Relaxed structures: HgMoO4

A uniaxial stress strained HgMoO4 along [100]. Positive strain is tensile. The atoms and the rest of the lattice relaxed, so that the only stress is the imposed one.

HgMoO4 (C2/c), relaxed in WC (SIESTA):
{"group": "C2/c", "cell": {"a": 11.554, "b": 5.916, "c": 5.09, "beta": 114.66}, "sites": [["Hg", "4c", 0.25, 0.25, 0], ["Mo", "4e", 0, 0.1925, 0.25], ["O", "8f", 0.097, 0.0878, 0.0419], ["O", "8f", 0.1179, 0.3753, 0.4834]]}

HgMoO4 (C2/c), +0.8% uniaxial strain along [100], relaxed in r2SCAN (our DFT code) (doubtful: two programs disagree under PBEsol):
{"group": "C2/c", "cell": {"a": 11.369, "b": 6.091, "c": 5.13, "beta": 111.71}, "sites": [["Hg", "4c", 0.25, 0.25, 0], ["Mo", "4e", 0, 0.1916, 0.25], ["O", "8f", 0.0979, 0.0911, 0.0341], ["O", "8f", 0.1127, 0.3648, 0.4713]]}

HgMoO4 (C2/c), +0.8% uniaxial strain along [100], relaxed in PBEsol (our DFT code) (doubtful: two programs disagree under PBEsol):
{"group": "C2/c", "cell": {"a": 11.315, "b": 6.069, "c": 5.126, "beta": 112.12}, "sites": [["Hg", "4c", 0.25, 0.25, 0], ["Mo", "4e", 0, 0.1901, 0.25], ["O", "8f", 0.0975, 0.0911, 0.0318], ["O", "8f", 0.1143, 0.3646, 0.4719]]}

HgMoO4 (C2/c), +0.8% uniaxial strain along [100], relaxed in WC (SIESTA):
{"group": "C2/c", "cell": {"a": 11.647, "b": 5.88, "c": 5.084, "beta": 114.93}, "sites": [["Hg", "4c", 0.25, 0.25, 0], ["Mo", "4e", 0, 0.1927, 0.25], ["O", "8f", 0.0966, 0.0889, 0.0422], ["O", "8f", 0.1177, 0.3765, 0.4847]]}

HgMoO4 (C2/c), +1.6% uniaxial strain along [100], relaxed in r2SCAN (our DFT code) (doubtful: two programs disagree under PBEsol):
{"group": "C2/c", "cell": {"a": 11.459, "b": 6.049, "c": 5.123, "beta": 111.88}, "sites": [["Hg", "4c", 0.25, 0.25, 0], ["Mo", "4e", 0, 0.192, 0.25], ["O", "8f", 0.0975, 0.0924, 0.0338], ["O", "8f", 0.1123, 0.3661, 0.4721]]}

HgMoO4 (C2/c), +1.6% uniaxial strain along [100], relaxed in PBEsol (our DFT code) (doubtful: two programs disagree under PBEsol):
{"group": "C2/c", "cell": {"a": 11.405, "b": 6.025, "c": 5.118, "beta": 112.29}, "sites": [["Hg", "4c", 0.25, 0.25, 0], ["Mo", "4e", 0, 0.1906, 0.25], ["O", "8f", 0.0971, 0.0924, 0.0317], ["O", "8f", 0.114, 0.3662, 0.4727]]}

HgMoO4 (C2/c), +1.6% uniaxial strain along [100], relaxed in WC (SIESTA):
{"group": "C2/c", "cell": {"a": 11.739, "b": 5.848, "c": 5.077, "beta": 115.2}, "sites": [["Hg", "4c", 0.25, 0.25, 0], ["Mo", "4e", 0, 0.1929, 0.25], ["O", "8f", 0.0962, 0.0898, 0.0426], ["O", "8f", 0.1174, 0.3776, 0.4861]]}

HgMoO4 (C2/c), +2.4% uniaxial strain along [100], relaxed in r2SCAN (our DFT code) (doubtful: two programs disagree under PBEsol):
{"group": "C2/c", "cell": {"a": 11.549, "b": 6.01, "c": 5.114, "beta": 112.07}, "sites": [["Hg", "4c", 0.25, 0.25, 0], ["Mo", "4e", 0, 0.1924, 0.25], ["O", "8f", 0.0972, 0.0935, 0.0338], ["O", "8f", 0.1119, 0.3674, 0.4731]]}

HgMoO4 (C2/c), +2.4% uniaxial strain along [100], relaxed in PBEsol (our DFT code) (doubtful: two programs disagree under PBEsol):
{"group": "C2/c", "cell": {"a": 11.495, "b": 5.986, "c": 5.109, "beta": 112.48}, "sites": [["Hg", "4c", 0.25, 0.25, 0], ["Mo", "4e", 0, 0.191, 0.25], ["O", "8f", 0.0968, 0.0935, 0.0317], ["O", "8f", 0.1136, 0.3675, 0.4738]]}

HgMoO4 (C2/c), +2.4% uniaxial strain along [100], relaxed in WC (SIESTA):
{"group": "C2/c", "cell": {"a": 11.809, "b": 5.817, "c": 5.072, "beta": 115.29}, "sites": [["Hg", "4c", 0.25, 0.25, 0], ["Mo", "4e", 0, 0.1929, 0.25], ["O", "8f", 0.0959, 0.0907, 0.6483], ["O", "8f", 0.1172, 0.3787, 0.2468]]}

HgMoO4 (C2/c), +2.4% uniaxial strain along [100], other dimensions held, relaxed in r2SCAN (our DFT code) (doubtful: two programs disagree under PBEsol):
{"group": "C2/c", "cell": {"a": 11.549, "b": 6.136, "c": 5.156, "beta": 112.05}, "sites": [["Hg", "4c", 0.25, 0.25, 0], ["Mo", "4e", 0, 0.1889, 0.25], ["O", "8f", 0.0977, 0.0934, 0.0343], ["O", "8f", 0.1111, 0.361, 0.4715]]}

HgMoO4 (C2/c), +2.4% uniaxial strain along [100], other dimensions held, relaxed in PBEsol (our DFT code) (doubtful: two programs disagree under PBEsol):
{"group": "C2/c", "cell": {"a": 11.495, "b": 6.114, "c": 5.152, "beta": 112.44}, "sites": [["Hg", "4c", 0.25, 0.25, 0], ["Mo", "4e", 0, 0.1872, 0.25], ["O", "8f", 0.0973, 0.0935, 0.032], ["O", "8f", 0.1128, 0.3606, 0.472]]}

HgMoO4 (C2/c), +2.4% uniaxial strain along [100], other dimensions held, relaxed in WC (SIESTA):
{"group": "C2/c", "cell": {"a": 11.831, "b": 5.916, "c": 5.11, "beta": 115.14}, "sites": [["Hg", "4c", 0.25, 0.25, 0], ["Mo", "4e", 0, 0.1902, 0.25], ["O", "8f", 0.0959, 0.0908, 0.042], ["O", "8f", 0.1163, 0.3728, 0.485]]}
